Relaxed structures: Ni2Cu3

The outermost plane of Cu on both faces of a (001) film of Ni2Cu3 was replaced by Rh, Ag or Au. The film has 10 atoms in its cell. They relaxed, at the in-plane lattice that an earlier step gave it.

A (001) film of Ni2Cu3, about 12 Å thick ({110} on the underlying cubic axes), relaxed in PBEsol (VASP):
10
Lattice="3.5426 0 0 0 2.4893 0 0 0 24.1421" pbc="T T F"
Cu 0 0 6.556
Ni 1.771 1.245 7.716
Cu 0 0 8.978
Ni 1.771 1.245 10.203
Cu 0 0 11.441
Cu 1.771 1.245 12.701
Ni 0 0 13.939
Cu 1.771 1.245 15.164
Ni 0 0 16.426
Cu 1.771 1.245 17.586

A (001) film of Ni2Cu3, about 12 Å thick ({110} on the underlying cubic axes), with Rh for the outermost Cu, spin-polarized, relaxed in PBEsol (VASP):
10
Lattice="3.5426 0 0 0 2.4893 0 0 0 24.0776" pbc="T T F"
Rh 0 0 6.432
Ni 1.771 1.245 7.645
Cu 0 0 8.96
Ni 1.771 1.245 10.164
Cu 0 0 11.411
Cu 1.771 1.245 12.666
Ni 0 0 13.914
Cu 1.771 1.245 15.118
Ni 0 0 16.433
Rh 1.771 1.245 17.645

A (001) film of Ni2Cu3, about 12 Å thick ({110} on the underlying cubic axes), with Ag for the outermost Cu, relaxed in PBEsol (VASP):
10
Lattice="3.5426 0 0 0 2.4893 0 0 0 24.0776" pbc="T T F"
Ag 0 0 6.226
Ni 1.771 1.245 7.73
Cu 0 0 8.928
Ni 1.771 1.245 10.173
Cu 0 0 11.404
Cu 1.771 1.245 12.673
Ni 0 0 13.904
Cu 1.771 1.245 15.15
Ni 0 0 16.347
Ag 1.771 1.245 17.851

A (001) film of Ni2Cu3, about 12 Å thick ({110} on the underlying cubic axes), with Au for the outermost Cu, relaxed in PBEsol (VASP):
10
Lattice="3.5426 0 0 0 2.4893 0 0 0 24.0776" pbc="T T F"
Au 0 0 6.239
Ni 1.771 1.245 7.711
Cu 0 0 8.939
Ni 1.771 1.245 10.171
Cu 0 0 11.406
Cu 1.771 1.245 12.671
Ni 0 0 13.906
Cu 1.771 1.245 15.139
Ni 0 0 16.366
Au 1.771 1.245 17.838
